Crystal record: YFeB (P4/nmm)

The starting structure is a calculated one, made by putting other elements into a structure from the Materials Project or the Crystallography Open Database and relaxing it with the learned potential PET-OMat.

We optimised the atoms and lattice with plane-wave PBEsol in VASP, keeping the symmetry. We then ran r2SCAN+SOC (VASP) on the result.

Computing times, on virtual CPUs of a shared Intel Xeon server
Method | k-points | One run
PBEsol (VASP) | 10×10×5 | not given
r2SCAN+SOC (VASP) | 10×10×5 | not given
rMS-RPBEl (VASP) | 10×10×5 | not given
r2SCAN (GPAW) | 10×10×5 | 3.1 min on 8 CPUs
PBEsol+DMFT (w2dynamics) | 14×14×6 | not given
One run is the wall time to compute the 6-atom cell from scratch, at fixed geometry with those k-points, plus any analysis of its bands, orbitals and charges, which differs between methods. DMFT's k-points and times are for primitive cells, which can have fewer atoms, and one run covers its bands and all the iterations of its loop.

The anisotropy is the energy with the spins across an axis, as a mean over such directions, less that with them along it. Here that axis is the crystal's main axis of symmetry. It is the spin-orbit part alone, with no dipolar or shape energy, for a perfectly ordered crystal at 0 K, from the magnetic force theorem on a finer k-mesh than the one listed (in the first method, 18×18×9). In tests on 17 metals, PBEsol gave the measured sign for 16, but came within a factor of two for only 10. Bulk YFeB was computed with parallel spins. At its relaxed geometry under PBEsol, the lower of two antiparallel starts ends within 15 meV per magnetic atom, so the true order is left open.

The crystal is tetragonal (P4/nmm). Its primitive cell in extended XYZ format, in Å:
6
Lattice="3.5245 0 0 0 3.5245 0 0 0 7.5137" pbc="T T T"
B 1.762 0 6.537
B 0 1.762 0.976
Fe 0 0 0
Fe 1.762 1.762 0
Y 1.762 0 2.265
Y 0 1.762 5.248

Property | PBEsol | r2SCAN+SOC
Formation energy (eV/atom) | −0.421 | n/a
Spin moment per atom (μB) | 0.25 | 0.37
Volume per atom (Å³) | 15.56 | n/a
Magnetocrystalline anisotropy (positive for an easy axis), in meV/atom | 0.033 | n/a

It has no band gap in PBEsol, and the states at the Fermi level are mainly Fe d and Y d. LDA in the program Quantum ESPRESSO disagrees on the spin moment per atom, giving 0.00 μB. LDA in the program GPAW disagrees on the spin moment per atom, giving 0.00 μB. Dynamical mean-field theory (PBEsol+DMFT in w2dynamics; U = 6.6 eV and J = 0.82 eV on Fe d) describes the paramagnet at 600 K. Such results depend on U and J. The paramagnet is a Fermi liquid. It has a mass enhancement of 1.3 and no large unscreened d moment.

At 0 K, PBEsol finds no imaginary vibration at the zone centre.